Orthorhombic Zn2InNO2 from first principles

Zn2InNO2 was derived from Zn2GaNO2 (Cmc21) by replacing Ga by In.

Method
r2SCAN: meta-GGA DFT (our DFT code), gave the structure
HSE06: hybrid DFT (our DFT code), at the r2SCAN geometry
PBEsol: plane-wave DFT (our DFT code), relaxed for itself

Computing times, on virtual CPUs of a shared AMD EPYC server
Method | k-points | One run
r2SCAN (our DFT code) | 6×6×5 | 71 s on 1 CPU
PBEsol (our DFT code) | 6×6×5 | 41 s on 1 CPU
r2SCAN+rVV10 (VASP) | 6×6×5 | not given
r2SCAN-L (VASP) | 6×6×5 | not given
HSE06 (our DFT code) | 3×3×3 | 49 s on 1 CPU
sX-LDA (VASP) | 3×3×3 | not given
One run is the wall time to compute the 12-atom cell from scratch, at fixed geometry with those k-points, plus any analysis of its bands, orbitals and charges, which differs between methods.

For the thermal conductivity, force constants were fitted to randomly displaced supercells, with k-meshes of their own, for the phonons' Boltzmann equation with three-phonon, four-phonon and isotope scattering. The crystal is perfect, ordered and at its 0 K volume, and conduction and scattering by electrons are left out. With r2SCAN or PBEsol, half of about 90 measured crystals came within a fifth and nine in ten within a factor of 2, not counting the softest and most anharmonic, for which no value is given. A learned potential lacks long-range dipole forces, and is typically 10 to 25% from DFT.

Structure
The crystal is orthorhombic (Cmc21). Its primitive cell in extended XYZ format, in Å:
12
Lattice="5.058 -2.8826 0 5.058 2.8826 0 0 0 5.3666" pbc="T T T"
N 5.058 -1.061 0.559
N 5.058 1.061 3.242
O 1.766 0.923 3.341
O 8.35 -0.923 0.658
O 8.35 0.923 3.341
O 1.766 -0.923 0.658
Zn 6.735 -1.908 0.001
Zn 3.381 1.908 2.685
Zn 3.381 -1.908 0.001
Zn 6.735 1.908 2.685
In 5.058 -0.979 2.672
In 5.058 0.979 5.356

Properties
Property | r2SCAN | HSE06 | PBEsol
Band gap (eV) | 0.70 | 1.68 | 0.27
Formation energy (eV/atom) | −1.090 | n/a | −0.952
Volume per atom (Å³) | 13.04 | n/a | 12.98
Mean lattice thermal conductivity at 300 K (W/(m K)) | 23.3 | n/a | 22.8

In r2SCAN the gap is direct; the valence edge is mainly O p and N p; the conduction edge is mainly Zn s and In s.

Stability
At 0 K, r2SCAN finds no imaginary vibration at the zone centre.